Relaxed structures from a DFT study of Mn on Si's site in Si (Fd-3m); neutral

They can include metastable forms, forms that only their symmetry keeps from distorting, and reference structures, such as a clean host or a free molecule. Many lattices were held, and may come from another functional.

A supercell with the defect (1 Mn and 63 Si atoms, net moment 3 μB), relaxed in r2SCAN:
64
Lattice="0 0 10.8796 0 -10.8796 0 10.8796 0 0" pbc="T T T"
Mn 0.681 -10.202 0.67
Si 6.12 -10.199 0.682
Si 3.406 -7.473 0.683
Si 8.836 -7.475 0.68
Si 0.68 -4.759 0.682
Si 6.12 -4.76 0.681
Si 3.405 -2.044 0.68
Si 8.833 -2.046 0.683
Si 4.76 -8.84 2.04
Si 2.039 -6.119 2.04
Si 7.476 -6.115 2.042
Si 4.765 -3.404 2.042
Si 10.201 -3.399 2.04
Si 7.48 -0.678 2.04
Si 10.17 -8.809 2.072
Si 2.072 -0.711 2.074
Si 3.405 -10.197 3.406
Si 8.835 -10.201 3.406
Si 0.682 -7.475 3.406
Si 6.121 -7.481 3.4
Si 3.399 -4.759 3.4
Si 8.841 -4.76 3.4
Si 0.678 -2.045 3.407
Si 6.12 -2.038 3.4
Si 2.039 -8.84 4.761
Si 7.476 -8.839 4.765
Si 4.76 -6.12 4.761
Si 10.199 -6.115 4.765
Si 2.041 -3.404 4.766
Si 7.481 -3.399 4.76
Si 4.765 -0.68 4.766
Si 10.201 -0.678 4.761
Si 0.68 -10.199 6.121
Si 6.12 -10.199 6.12
Si 3.399 -7.481 6.122
Si 8.841 -7.481 6.121
Si 0.68 -4.76 6.12
Si 6.12 -4.759 6.122
Si 3.398 -2.038 6.121
Si 8.841 -2.038 6.121
Si 4.766 -8.838 7.475
Si 10.201 -8.84 7.481
Si 2.041 -6.114 7.476
Si 7.481 -6.12 7.482
Si 4.759 -3.398 7.482
Si 10.199 -3.405 7.475
Si 2.039 -0.678 7.481
Si 7.474 -0.68 7.475
Si 3.407 -10.201 8.835
Si 8.833 -10.197 8.834
Si 0.678 -7.473 8.835
Si 6.12 -7.481 8.843
Si 3.398 -4.76 8.843
Si 8.842 -4.759 8.843
Si 0.682 -2.046 8.834
Si 6.12 -2.038 8.843
Si 2.076 -8.803 10.165
Si 7.48 -8.841 10.202
Si 4.765 -6.114 10.2
Si 10.201 -6.119 10.203
Si 2.039 -3.399 10.203
Si 7.475 -3.405 10.2
Si 4.76 -0.678 10.203
Si 10.163 -0.717 10.164

A supercell with the defect (1 Mn and 215 Si atoms, net moment 3 μB), relaxed in r2SCAN:
216
Lattice="0 0 16.3194 0 -16.3194 0 16.3194 0 0" pbc="T T T"
Mn 0.636 -15.597 0.711
Si 6.122 -15.643 0.677
Si 11.562 -15.637 0.682
Si 3.385 -12.934 0.687
Si 8.841 -12.92 0.681
Si 14.255 -12.894 0.71
Si 0.678 -10.202 0.682
Si 6.117 -10.204 0.682
Si 11.544 -10.184 0.684
Si 3.401 -7.482 0.679
Si 8.837 -7.477 0.681
Si 14.28 -7.481 0.681
Si 0.683 -4.762 0.677
Si 6.13 -4.77 0.675
Si 11.564 -4.757 0.683
Si 3.425 -2.065 0.664
Si 8.842 -2.041 0.679
Si 14.294 -2.026 0.687
Si 4.762 -14.282 2.037
Si 10.2 -14.277 2.043
Si 2.025 -11.568 2.046
Si 7.479 -11.56 2.041
Si 12.895 -11.535 2.046
Si 4.757 -8.842 2.041
Si 10.19 -8.83 2.043
Si 15.637 -8.84 2.043
Si 2.04 -6.122 2.039
Si 7.482 -6.122 2.04
Si 12.92 -6.12 2.041
Si 4.776 -3.416 2.034
Si 10.202 -3.397 2.041
Si 15.642 -3.402 2.037
Si 2.08 -0.72 2.013
Si 7.482 -0.68 2.039
Si 12.928 -0.665 2.046
Si 15.582 -14.221 2.104
Si 3.385 -15.631 3.385
Si 8.841 -15.639 3.4
Si 14.252 -15.611 3.429
Si 0.652 -12.891 3.429
Si 6.119 -12.92 3.399
Si 11.554 -12.914 3.406
Si 3.394 -10.205 3.397
Si 8.836 -10.197 3.401
Si 14.274 -10.194 3.406
Si 0.68 -7.481 3.4
Si 6.118 -7.48 3.398
Si 11.557 -7.476 3.401
Si 3.399 -4.758 3.394
Si 8.84 -4.758 3.398
Si 14.28 -4.759 3.399
Si 0.672 -2.025 3.386
Si 6.117 -2.039 3.394
Si 11.565 -2.034 3.397
Si 2.025 -14.273 4.753
Si 7.479 -14.279 4.759
Si 12.893 -14.274 4.787
Si 4.756 -11.561 4.758
Si 10.193 -11.556 4.764
Si 15.634 -11.533 4.787
Si 2.037 -8.841 4.761
Si 7.476 -8.838 4.761
Si 12.916 -8.833 4.764
Si 4.758 -6.118 4.758
Si 10.198 -6.116 4.761
Si 15.638 -6.119 4.759
Si 2.038 -3.393 4.753
Si 7.478 -3.398 4.758
Si 12.921 -3.396 4.758
Si 4.753 -0.679 4.752
Si 10.201 -0.677 4.761
Si 15.633 -0.665 4.753
Si 0.678 -15.637 6.118
Si 6.117 -15.637 6.115
Si 11.543 -15.636 6.136
Si 3.395 -12.922 6.115
Si 8.836 -12.918 6.123
Si 14.274 -12.913 6.126
Si 0.676 -10.183 6.136
Si 6.116 -10.201 6.119
Si 11.558 -10.198 6.122
Si 3.399 -7.481 6.116
Si 8.839 -7.479 6.119
Si 14.278 -7.476 6.123
Si 0.677 -4.757 6.116
Si 6.12 -4.76 6.116
Si 11.56 -4.756 6.119
Si 3.397 -2.037 6.115
Si 8.841 -2.039 6.116
Si 14.282 -2.035 6.116
Si 4.757 -14.278 7.477
Si 10.19 -14.277 7.49
Si 15.637 -14.277 7.479
Si 2.037 -11.558 7.479
Si 7.476 -11.558 7.481
Si 12.916 -11.556 7.486
Si 4.758 -8.84 7.479
Si 10.198 -8.838 7.482
Si 15.637 -8.83 7.49
Si 2.041 -6.12 7.476
Si 7.479 -6.119 7.479
Si 12.918 -6.116 7.481
Si 4.76 -3.4 7.474
Si 10.2 -3.398 7.479
Si 15.638 -3.397 7.478
Si 2.038 -0.678 7.478
Si 7.479 -0.681 7.476
Si 12.918 -0.677 7.479
Si 3.401 -15.641 8.837
Si 8.837 -15.638 8.842
Si 14.28 -15.639 8.839
Si 0.68 -12.92 8.839
Si 6.118 -12.921 8.84
Si 11.557 -12.918 8.843
Si 3.399 -10.203 8.839
Si 8.839 -10.2 8.841
Si 14.278 -10.197 8.844
Si 0.679 -7.478 8.842
Si 6.12 -7.481 8.838
Si 11.56 -7.479 8.841
Si 3.402 -4.762 8.834
Si 8.841 -4.76 8.838
Si 14.281 -4.758 8.84
Si 0.681 -2.041 8.837
Si 6.122 -2.042 8.834
Si 11.562 -2.039 8.839
Si 2.04 -14.28 10.197
Si 7.483 -14.279 10.197
Si 12.92 -14.279 10.2
Si 4.758 -11.561 10.201
Si 10.198 -11.558 10.204
Si 15.639 -11.56 10.2
Si 2.041 -8.843 10.2
Si 7.479 -8.84 10.2
Si 12.918 -8.838 10.204
Si 4.761 -6.122 10.198
Si 10.2 -6.119 10.201
Si 15.639 -6.123 10.197
Si 2.042 -3.404 10.193
Si 7.482 -3.401 10.198
Si 12.921 -3.398 10.201
Si 4.764 -0.682 10.193
Si 10.202 -0.681 10.2
Si 15.64 -0.68 10.197
Si 6.132 -15.645 11.547
Si 0.685 -4.772 11.547
Si 3.407 -2.047 11.548
Si 0.683 -15.643 11.557
Si 11.563 -15.637 11.562
Si 3.4 -12.925 11.561
Si 8.84 -12.921 11.562
Si 14.28 -12.92 11.56
Si 0.678 -10.203 11.562
Si 6.12 -10.203 11.56
Si 11.561 -10.201 11.563
Si 3.402 -7.485 11.558
Si 8.842 -7.482 11.56
Si 14.281 -7.48 11.562
Si 6.123 -4.763 11.557
Si 11.563 -4.76 11.56
Si 8.845 -2.042 11.558
Si 14.285 -2.04 11.561
Si 4.779 -14.284 12.9
Si 10.203 -14.278 12.923
Si 15.642 -14.282 12.917
Si 2.039 -11.566 12.925
Si 7.479 -11.561 12.922
Si 12.921 -11.561 12.924
Si 4.76 -8.845 12.92
Si 10.2 -8.84 12.922
Si 15.638 -8.842 12.923
Si 2.042 -6.126 12.916
Si 7.482 -6.122 12.919
Si 12.921 -6.119 12.922
Si 4.763 -3.403 12.916
Si 10.205 -3.4 12.92
Si 15.644 -3.42 12.9
Si 2.048 -0.689 12.904
Si 7.486 -0.682 12.916
Si 12.926 -0.679 12.925
Si 3.43 -15.656 14.248
Si 0.697 -2.071 14.248
Si 8.842 -15.641 14.279
Si 14.294 -15.632 14.292
Si 0.673 -12.933 14.292
Si 6.118 -12.925 14.28
Si 11.565 -12.923 14.286
Si 3.397 -10.204 14.282
Si 8.841 -10.203 14.28
Si 14.283 -10.205 14.286
Si 0.681 -7.482 14.279
Si 6.122 -7.485 14.277
Si 11.563 -7.481 14.28
Si 3.407 -4.77 14.273
Si 8.845 -4.762 14.278
Si 14.285 -4.758 14.28
Si 6.13 -2.047 14.273
Si 11.564 -2.037 14.282
Si 2.086 -14.307 15.591
Si 7.482 -14.28 15.64
Si 4.754 -11.567 15.641
Si 10.201 -11.559 15.643
Si 2.038 -8.842 15.642
Si 7.48 -8.843 15.639
Si 12.919 -8.841 15.643
Si 4.764 -6.126 15.638
Si 10.203 -6.12 15.639
Si 15.64 -6.122 15.64
Si 2.048 -3.414 15.631
Si 7.486 -3.404 15.638
Si 12.927 -3.394 15.641
Si 4.774 -0.688 15.631
Si 10.202 -0.678 15.642
Si 15.666 -0.728 15.59
Si 12.929 -14.274 15.655
Si 15.634 -11.568 15.655

A supercell with the defect (1 Mn and 63 Si atoms, net moment 3 μB), relaxed in HSE06 with r2SCAN's correction to the forces for the k-mesh:
64
Lattice="0 0 10.8634 0 -10.8634 0 10.8634 0 0" pbc="T T T"
Mn 0.685 -10.19 0.673
Si 6.112 -10.185 0.679
Si 3.407 -7.456 0.682
Si 8.817 -7.459 0.681
Si 0.679 -4.754 0.679
Si 6.112 -4.754 0.677
Si 3.41 -2.052 0.673
Si 8.814 -2.049 0.682
Si 4.752 -8.826 2.037
Si 2.032 -6.109 2.039
Si 7.46 -6.102 2.039
Si 4.761 -3.403 2.039
Si 10.184 -3.394 2.037
Si 7.467 -0.674 2.039
Si 10.134 -8.776 2.087
Si 2.102 -0.744 2.102
Si 3.407 -10.181 3.407
Si 8.817 -10.183 3.404
Si 0.677 -7.459 3.404
Si 6.112 -7.47 3.393
Si 3.394 -4.754 3.392
Si 8.828 -4.754 3.393
Si 0.675 -2.049 3.407
Si 6.112 -2.036 3.392
Si 2.032 -8.825 4.754
Si 7.46 -8.824 4.762
Si 4.75 -6.11 4.754
Si 10.182 -6.102 4.762
Si 2.037 -3.401 4.761
Si 7.468 -3.392 4.754
Si 4.759 -0.679 4.761
Si 10.183 -0.674 4.754
Si 0.679 -10.185 6.109
Si 6.112 -10.186 6.109
Si 3.394 -7.471 6.11
Si 8.828 -7.47 6.11
Si 0.68 -4.754 6.109
Si 6.111 -4.753 6.11
Si 3.394 -2.036 6.109
Si 8.829 -2.036 6.11
Si 4.761 -8.824 7.461
Si 10.184 -8.826 7.469
Si 2.037 -6.102 7.462
Si 7.468 -6.11 7.471
Si 4.75 -3.392 7.471
Si 10.182 -3.403 7.461
Si 2.034 -0.676 7.467
Si 7.46 -0.679 7.462
Si 3.41 -10.19 8.811
Si 8.814 -10.181 8.814
Si 0.675 -7.456 8.814
Si 6.112 -7.471 8.827
Si 3.394 -4.754 8.827
Si 8.829 -4.754 8.827
Si 0.684 -2.052 8.811
Si 6.112 -2.036 8.827
Si 2.102 -8.761 10.119
Si 10.119 -0.744 10.119
Si 7.467 -8.825 10.189
Si 4.759 -6.102 10.184
Si 10.183 -6.109 10.189
Si 2.034 -3.396 10.187
Si 7.46 -3.401 10.184
Si 4.754 -0.676 10.187

A supercell with the defect (1 Mn and 63 Si atoms, net moment 3 μB), relaxed in PBEsol with r2SCAN's correction to the forces for the k-mesh:
64
Lattice="0 0 10.8716 0 -10.8716 0 10.8716 0 0" pbc="T T T"
Mn 0.689 -10.201 0.67
Si 6.116 -10.194 0.677
Si 3.402 -7.473 0.68
Si 8.837 -7.478 0.669
Si 0.682 -4.757 0.677
Si 6.117 -4.758 0.681
Si 3.393 -2.034 0.683
Si 8.832 -2.043 0.68
Si 4.756 -8.835 2.037
Si 10.19 -8.831 2.041
Si 2.039 -6.114 2.036
Si 7.475 -6.116 2.039
Si 4.757 -3.398 2.04
Si 10.194 -3.397 2.037
Si 7.473 -0.68 2.036
Si 2.037 -0.678 2.051
Si 3.402 -10.191 3.398
Si 8.837 -10.202 3.393
Si 0.689 -7.478 3.393
Si 6.118 -7.478 3.393
Si 3.398 -4.756 3.396
Si 8.837 -4.759 3.393
Si 0.679 -2.043 3.398
Si 6.115 -2.039 3.396
Si 2.039 -8.835 4.758
Si 7.475 -8.833 4.755
Si 4.757 -6.116 4.756
Si 10.192 -6.116 4.755
Si 2.039 -3.399 4.762
Si 7.475 -3.398 4.756
Si 4.758 -0.68 4.762
Si 10.194 -0.68 4.758
Si 0.682 -10.194 6.114
Si 6.117 -10.191 6.113
Si 3.398 -7.476 6.116
Si 8.837 -7.478 6.112
Si 0.678 -4.759 6.113
Si 6.116 -4.757 6.115
Si 3.395 -2.036 6.117
Si 8.835 -2.039 6.116
Si 4.757 -8.832 7.474
Si 10.194 -8.835 7.475
Si 2.039 -6.11 7.472
Si 7.475 -6.116 7.474
Si 4.755 -3.396 7.476
Si 10.191 -3.398 7.474
Si 2.035 -0.676 7.481
Si 7.469 -0.68 7.472
Si 3.393 -10.189 8.837
Si 8.832 -10.191 8.829
Si 0.679 -7.473 8.829
Si 6.115 -7.476 8.833
Si 3.395 -4.754 8.836
Si 8.835 -4.756 8.833
Si 0.676 -2.034 8.837
Si 6.113 -2.036 8.836
Si 2.037 -8.82 10.193
Si 7.473 -8.835 10.191
Si 4.758 -6.11 10.191
Si 10.194 -6.114 10.191
Si 2.035 -3.391 10.196
Si 7.469 -3.399 10.191
Si 4.75 -0.676 10.196
Si 10.179 -0.678 10.193
